Relaxed structures: VCo4Al5

One point defect at a time was put into VCo4Al5: V vacancy; Al-on-Co antisite (site 1 of 2); Co vacancy (site 2 of 2). The perfect cell has 40 atoms. Its lattice was held, and the atoms relaxed.

A neutral V vacancy in VCo4Al5 (P4/mmm), 40-atom cell, relaxed in r2SCAN:
{"group": "I4/mmm", "cell": {"a": 5.604, "c": 30.13}, "sites": [["Al", "8f", 0.25, 0.25, 0.25], ["Al", "16m", 0.2462, 0.2462, 0.0593], ["Al", "16m", 0.2497, 0.2497, 0.3453], ["Co", "4e", 0, 0, 0.1089], ["Co", "4e", 0, 0, 0.203], ["Co", "4e", 0, 0, 0.2975], ["Co", "4e", 0, 0, 0.3927], ["Co", "8g", 0, 0.5, 0.1069], ["Co", "8g", 0, 0.5, 0.2024], ["V", "2b", 0, 0, 0.5], ["V", "4c", 0, 0.5, 0]]}

A neutral V vacancy in VCo4Al5 (P4/mmm), 40-atom cell, relaxed in PBEsol:
{"group": "I4/mmm", "cell": {"a": 5.601, "c": 30.06}, "sites": [["Al", "8f", 0.25, 0.25, 0.25], ["Al", "16m", 0.2462, 0.2462, 0.0588], ["Al", "16m", 0.2495, 0.2495, 0.3456], ["Co", "4e", 0, 0, 0.1085], ["Co", "4e", 0, 0, 0.2028], ["Co", "4e", 0, 0, 0.2976], ["Co", "4e", 0, 0, 0.3932], ["Co", "8g", 0, 0.5, 0.1063], ["Co", "8g", 0, 0.5, 0.2022], ["V", "2b", 0, 0, 0.5], ["V", "4c", 0, 0.5, 0]]}

A neutral Al-on-Co antisite (site 1 of 2) in VCo4Al5 (P4/mmm), 40-atom cell, relaxed in r2SCAN:
{"group": "I4mm", "cell": {"a": 5.604, "c": 30.13}, "sites": [["Al", "2a", 0, 0, 0.1081], ["Al", "8c", 0.2412, 0.2412, 0.5583], ["Al", "8c", 0.2415, 0.2415, 0.6578], ["Al", "8c", 0.2483, 0.2483, 0.2512], ["Al", "8c", 0.2499, 0.2499, 0.9381], ["Al", "8c", 0.2499, 0.2499, 0.8449], ["Co", "2a", 0, 0, 0.2026], ["Co", "2a", 0, 0, 0.2982], ["Co", "2a", 0, 0, 0.3916], ["Co", "2a", 0, 0, 0.6087], ["Co", "2a", 0, 0, 0.706], ["Co", "2a", 0, 0, 0.7979], ["Co", "2a", 0, 0, 0.8915], ["Co", "4b", 0, 0.5, 0.1082], ["Co", "4b", 0, 0.5, 0.2042], ["Co", "4b", 0, 0.5, 0.2978], ["Co", "4b", 0, 0.5, 0.3914], ["V", "2a", 0, 0, 0.4969], ["V", "2a", 0, 0, 0.998], ["V", "4b", 0, 0.5, 0.4982]]}

A neutral Al-on-Co antisite (site 1 of 2) in VCo4Al5 (P4/mmm), 40-atom cell, relaxed in PBEsol:
{"group": "I4mm", "cell": {"a": 5.601, "c": 30.06}, "sites": [["Al", "2a", 0, 0, 0.1078], ["Al", "8c", 0.2408, 0.2408, 0.5577], ["Al", "8c", 0.241, 0.241, 0.6577], ["Al", "8c", 0.248, 0.248, 0.2512], ["Al", "8c", 0.2495, 0.2495, 0.9384], ["Al", "8c", 0.2499, 0.2499, 0.8451], ["Co", "2a", 0, 0, 0.2022], ["Co", "2a", 0, 0, 0.2984], ["Co", "2a", 0, 0, 0.392], ["Co", "2a", 0, 0, 0.6084], ["Co", "2a", 0, 0, 0.7061], ["Co", "2a", 0, 0, 0.798], ["Co", "2a", 0, 0, 0.8918], ["Co", "4b", 0, 0.5, 0.1077], ["Co", "4b", 0, 0.5, 0.2042], ["Co", "4b", 0, 0.5, 0.298], ["Co", "4b", 0, 0.5, 0.3918], ["V", "2a", 0, 0, 0.4966], ["V", "2a", 0, 0, 0.9981], ["V", "4b", 0, 0.5, 0.4981]]}

A neutral Co vacancy (site 2 of 2) in VCo4Al5 (P4/mmm), 40-atom cell, relaxed in r2SCAN:
{"group": "I4mm", "cell": {"a": 5.604, "c": 30.13}, "sites": [["Al", "8c", 0.2448, 0.2448, 0.249], ["Al", "8c", 0.2449, 0.2449, 0.1563], ["Al", "8c", 0.2486, 0.2486, 0.5613], ["Al", "8c", 0.2495, 0.2495, 0.8443], ["Al", "8c", 0.25, 0.25, 0.439], ["Co", "2a", 0, 0, 0.1064], ["Co", "2a", 0, 0, 0.2987], ["Co", "2a", 0, 0, 0.3923], ["Co", "2a", 0, 0, 0.6093], ["Co", "2a", 0, 0, 0.7029], ["Co", "2a", 0, 0, 0.7963], ["Co", "2a", 0, 0, 0.8916], ["Co", "4b", 0, 0.5, 0.1094], ["Co", "4b", 0, 0.5, 0.2029], ["Co", "4b", 0, 0.5, 0.2962], ["Co", "4b", 0, 0.5, 0.3914], ["V", "2a", 0, 0, 0.5001], ["V", "2a", 0, 0, 0.9997], ["V", "4b", 0, 0.5, 0.0002]]}

A neutral Co vacancy (site 2 of 2) in VCo4Al5 (P4/mmm), 40-atom cell, relaxed in PBEsol:
{"group": "I4mm", "cell": {"a": 5.601, "c": 30.06}, "sites": [["Al", "8c", 0.2448, 0.2448, 0.249], ["Al", "8c", 0.2448, 0.2448, 0.1561], ["Al", "8c", 0.2485, 0.2485, 0.5611], ["Al", "8c", 0.2494, 0.2494, 0.8445], ["Al", "8c", 0.2499, 0.2499, 0.9393], ["Co", "2a", 0, 0, 0.106], ["Co", "2a", 0, 0, 0.2988], ["Co", "2a", 0, 0, 0.3926], ["Co", "2a", 0, 0, 0.6089], ["Co", "2a", 0, 0, 0.7027], ["Co", "2a", 0, 0, 0.7964], ["Co", "2a", 0, 0, 0.8919], ["Co", "4b", 0, 0.5, 0.1091], ["Co", "4b", 0, 0.5, 0.2027], ["Co", "4b", 0, 0.5, 0.2963], ["Co", "4b", 0, 0.5, 0.3917], ["V", "2a", 0, 0, 0.5], ["V", "2a", 0, 0, 0.9999], ["V", "4b", 0, 0.5, 0.0002]]}
